Relaxed structures: BaGa3In

In BaGa3In, a fraction x of the Ga atoms was replaced by Si. Every composition used one cell of 10 atoms with 6 of these sites, and the atoms and the lattice relaxed.

BaGa3In (Fmm2), relaxed in PBEsol:
{"group": "Fmm2", "cell": {"a": 6.59, "b": 6.594, "c": 10.93}, "sites": [["Ba", "4a", 0, 0, 0.0016], ["Ga", "4a", 0, 0, 0.6263], ["Ga", "8b", 0.25, 0.25, 0.2415], ["In", "4a", 0, 0, 0.3786]]}

BaGa2SiIn (Fmm2), relaxed in PBEsol:
{"group": "Fmm2", "cell": {"a": 6.662, "b": 6.681, "c": 10.416}, "sites": [["Ba", "4a", 0, 0, 0.0011], ["Ga", "8b", 0.25, 0.25, 0.2393], ["In", "4a", 0, 0, 0.3773], ["Si", "4a", 0, 0, 0.6324]]}

BaSi3In (Fmm2), relaxed in PBEsol:
{"group": "Fmm2", "cell": {"a": 6.735, "b": 6.809, "c": 9.78}, "sites": [["Ba", "4a", 0, 0, 0.9953], ["In", "4a", 0, 0, 0.3708], ["Si", "4a", 0, 0, 0.648], ["Si", "8b", 0.25, 0.25, 0.2376]]}
